Orthorhombic CoMnCTe from first principles

The starting structure is that of FeP (Pnma), with P replaced by equal parts of C and Te and Fe replaced by equal parts of Mn and Co in one ordered arrangement.

The DFT code relaxed the cell in PBEsol, with the DFT code's soft PAW datasets, plane waves to 420 eV, Gaussian smearing of 0.1 eV. That geometry also served for r2SCAN. A copy was also relaxed with the machine-learned potential SevenNet-l3i5.

Computing times, on virtual CPUs of a shared Intel Xeon (Granite Rapids) server
Method | k-points | One run
PBEsol | 12×5×7 | 66 s on 8 CPUs
r2SCAN | 12×5×7 | 4.8 min on 2 CPUs
SevenNet-l3i5 | n/a | 1 s on 1 CPU
One run is the wall time to compute the 8-atom cell from scratch, at fixed geometry with those k-points, plus any analysis of its bands, orbitals and charges, which differs between methods.

The density of states is a broadened average over interpolated bands, and can be 20% or more from the value at the Fermi level itself. The formation energy's elemental references include diamond-cubic C and antiferromagnetic fcc Mn. Bulk CoMnCTe was computed with parallel spins. At its relaxed geometry under PBEsol, the lower of two antiparallel starts ends about 25 meV per magnetic atom higher, and no other order was tried.

Formation energy (eV/atom): PBEsol gives 0.200, SevenNet-l3i5 gives 0.161
Spin moment per atom (μB): PBEsol gives 0.56, r2SCAN gives 0.63
Volume per atom (Å³): PBEsol gives 13.59, SevenNet-l3i5 gives 14.71
Bulk modulus (GPa): SevenNet-l3i5 gives 106
Density of states at E_F (states/eV per atom): PBEsol gives 0.56, r2SCAN gives 0.43

It has no band gap in PBEsol, and the states at the Fermi level are mainly Mn d and Co d.

At 0 K, SevenNet-l3i5 finds it unstable, with imaginary vibration in a supercell of 16 atoms (down to 35i cm⁻¹). In PBEsol it is unstable against its elements.

The crystal is orthorhombic, Pmn21 (No. 31), with a = 2.946 Å, b = 6.797 Å, c = 5.430 Å. Its sites are C 2a (0, 0.578, 0.127); Mn 2a (0, 0.572, 0.776); Co 2a (0, 0.239, 0.619); Te 2a (0, 0.882, 0.477).